Tetragonal Cd5Cu3 from first principles

This crystal was modelled from Ag5Cu3 (I4mm) by replacing Ag by Cd.

Method
We optimised the atoms and lattice with plane-wave r2SCAN, keeping the symmetry. For comparison we relaxed it with PBEsol and the machine-learned potential PET-MAD-S 1.6.

Computing times, on virtual CPUs of a shared AMD EPYC server
Method | k-points | One run
r2SCAN | 9×9×9 | 2 min on 1 CPU
PBEsol | 9×9×9 | 73 s on 1 CPU
r2SCAN+D3(BJ)-ATM | 9×9×9 | 82 s on 2 CPUs
PET-MAD-S 1.6 | n/a | under 1 s on 1 CPU
One run is the wall time to compute the 8-atom cell from scratch, at fixed geometry with those k-points, plus any analysis of its bands, orbitals and charges, which differs between methods.

The cell's proportions changed by 24% as it relaxed. The density of states is a broadened average over interpolated bands, and can be 20% or more from the value at the Fermi level itself.

Properties
Property | r2SCAN | PBEsol | PET-MAD-S 1.6
Formation energy (eV/atom) | 0.066 | 0.058 | 0.052
Volume per atom (Å³) | 17.11 | 16.67 | 17.06
Bulk modulus (GPa) | n/a | n/a | 79
Density of states at E_F (states/eV per atom) | 0.23 | 0.24 | n/a
Highest phonon at Γ (cm⁻¹) | n/a | 192 | 185

It has no band gap in r2SCAN.

Stability
At 0 K, r2SCAN finds a vibration that is very soft or unstable. In r2SCAN it is unstable against its elements.

Structure
The crystal is tetragonal (I4mm). Its primitive cell in POSCAR format:
Cd5Cu3
1.0
4.4626 0 0
0 0 -4.4626
2.2313 6.8715 2.2313
Cu Cd
3 5
Direct
0.0084 0.9916 0.9832
0.6028 0.8972 0.7944
0.1028 0.3972 0.7944
0.2156 0.7844 0.5688
0.5041 0.4959 0.9917
0.7235 0.2765 0.5531
0.8721 0.6279 0.2557
0.3721 0.1279 0.2557